Relaxed structures: MnPd2Ga

In MnPd2Ga, every Ga atom was replaced by Li, Zn or Au. Each began in the structure of MnPd2Ga, and the atoms and the lattice relaxed within its symmetry.

MnPd2Ga (Fm-3m), spin-polarized, unstable to distortion according to a learned potential, relaxed in PBEsol (GPAW):
{"group": "Fm-3m", "cell": {"a": 6.104}, "sites": [["Ga", "4b", 0, 0, 0.5], ["Mn", "4a", 0, 0, 0], ["Pd", "8c", 0.25, 0.25, 0.25]]}

MnPd2Ga (Fm-3m), spin-polarized, unstable to distortion according to a learned potential, relaxed in LDA (VASP):
{"group": "Fm-3m", "cell": {"a": 6.031}, "sites": [["Ga", "4b", 0, 0, 0.5], ["Mn", "4a", 0, 0, 0], ["Pd", "8c", 0.25, 0.25, 0.25]]}

MnPd2Ga (Fm-3m), spin-polarized, unstable to distortion according to a learned potential, relaxed in TM (VASP):
{"group": "Fm-3m", "cell": {"a": 6.115}, "sites": [["Ga", "4b", 0, 0, 0.5], ["Mn", "4a", 0, 0, 0], ["Pd", "8c", 0.25, 0.25, 0.25]]}

MnPd2Li (Fm-3m), spin-polarized, relaxed in PBEsol (GPAW):
{"group": "Fm-3m", "cell": {"a": 6.029}, "sites": [["Li", "4b", 0, 0, 0.5], ["Mn", "4a", 0, 0, 0], ["Pd", "8c", 0.25, 0.25, 0.25]]}

MnPd2Li (Fm-3m), spin-polarized, relaxed in LDA (VASP):
{"group": "Fm-3m", "cell": {"a": 5.933}, "sites": [["Li", "4b", 0, 0, 0.5], ["Mn", "4a", 0, 0, 0], ["Pd", "8c", 0.25, 0.25, 0.25]]}

MnPd2Li (Fm-3m), spin-polarized, relaxed in r2SCAN (GPAW):
{"group": "Fm-3m", "cell": {"a": 6.11}, "sites": [["Li", "4b", 0, 0, 0.5], ["Mn", "4a", 0, 0, 0], ["Pd", "8c", 0.25, 0.25, 0.25]]}

MnPd2Li (Fm-3m), spin-polarized, relaxed in TM (VASP):
{"group": "Fm-3m", "cell": {"a": 6.031}, "sites": [["Li", "4b", 0, 0, 0.5], ["Mn", "4a", 0, 0, 0], ["Pd", "8c", 0.25, 0.25, 0.25]]}

MnPd2Zn (Fm-3m), spin-polarized, unstable to distortion according to a learned potential, relaxed in PBEsol (GPAW):
{"group": "Fm-3m", "cell": {"a": 6.075}, "sites": [["Mn", "4a", 0, 0, 0], ["Pd", "8c", 0.25, 0.25, 0.25], ["Zn", "4b", 0, 0, 0.5]]}

MnPd2Zn (Fm-3m), spin-polarized, unstable to distortion according to a learned potential, relaxed in LDA (VASP):
{"group": "Fm-3m", "cell": {"a": 6.0}, "sites": [["Mn", "4a", 0, 0, 0], ["Pd", "8c", 0.25, 0.25, 0.25], ["Zn", "4b", 0, 0, 0.5]]}

MnPd2Zn (Fm-3m), spin-polarized, unstable to distortion according to a learned potential, relaxed in r2SCAN (GPAW):
{"group": "Fm-3m", "cell": {"a": 6.154}, "sites": [["Mn", "4a", 0, 0, 0], ["Pd", "8c", 0.25, 0.25, 0.25], ["Zn", "4b", 0, 0, 0.5]]}

MnPd2Zn (Fm-3m), spin-polarized, unstable to distortion according to a learned potential, relaxed in TM (VASP):
{"group": "Fm-3m", "cell": {"a": 6.087}, "sites": [["Mn", "4a", 0, 0, 0], ["Pd", "8c", 0.25, 0.25, 0.25], ["Zn", "4b", 0, 0, 0.5]]}

MnPd2Au (Fm-3m), spin-polarized, unstable to distortion according to a learned potential, relaxed in PBEsol (GPAW):
{"group": "Fm-3m", "cell": {"a": 6.257}, "sites": [["Au", "4b", 0, 0, 0.5], ["Mn", "4a", 0, 0, 0], ["Pd", "8c", 0.25, 0.25, 0.25]]}

MnPd2Au (Fm-3m), spin-polarized, unstable to distortion according to a learned potential, relaxed in LDA (VASP):
{"group": "Fm-3m", "cell": {"a": 6.177}, "sites": [["Au", "4b", 0, 0, 0.5], ["Mn", "4a", 0, 0, 0], ["Pd", "8c", 0.25, 0.25, 0.25]]}

MnPd2Au (Fm-3m), spin-polarized, unstable to distortion according to a learned potential, relaxed in r2SCAN (GPAW):
{"group": "Fm-3m", "cell": {"a": 6.34}, "sites": [["Au", "4b", 0, 0, 0.5], ["Mn", "4a", 0, 0, 0], ["Pd", "8c", 0.25, 0.25, 0.25]]}

MnPd2Au (Fm-3m), spin-polarized, unstable to distortion according to a learned potential, relaxed in TM (VASP):
{"group": "Fm-3m", "cell": {"a": 6.258}, "sites": [["Au", "4b", 0, 0, 0.5], ["Mn", "4a", 0, 0, 0], ["Pd", "8c", 0.25, 0.25, 0.25]]}

MnPd2Li (Fm-3m), held on the lattice of MnPd2Ga, spin-polarized, relaxed in PBEsol (GPAW):
{"group": "Fm-3m", "cell": {"a": 6.104}, "sites": [["Li", "4b", 0, 0, 0.5], ["Mn", "4a", 0, 0, 0], ["Pd", "8c", 0.25, 0.25, 0.25]]}

MnPd2Li (Fm-3m), held on the lattice of MnPd2Ga, spin-polarized, relaxed in LDA (VASP):
{"group": "Fm-3m", "cell": {"a": 6.031}, "sites": [["Li", "4b", 0, 0, 0.5], ["Mn", "4a", 0, 0, 0], ["Pd", "8c", 0.25, 0.25, 0.25]]}

MnPd2Li (Fm-3m), held on the lattice of MnPd2Ga, spin-polarized, relaxed in r2SCAN (GPAW):
{"group": "Fm-3m", "cell": {"a": 6.171}, "sites": [["Li", "4b", 0, 0, 0.5], ["Mn", "4a", 0, 0, 0], ["Pd", "8c", 0.25, 0.25, 0.25]]}

MnPd2Li (Fm-3m), held on the lattice of MnPd2Ga, spin-polarized, relaxed in TM (VASP):
{"group": "Fm-3m", "cell": {"a": 6.115}, "sites": [["Li", "4b", 0, 0, 0.5], ["Mn", "4a", 0, 0, 0], ["Pd", "8c", 0.25, 0.25, 0.25]]}
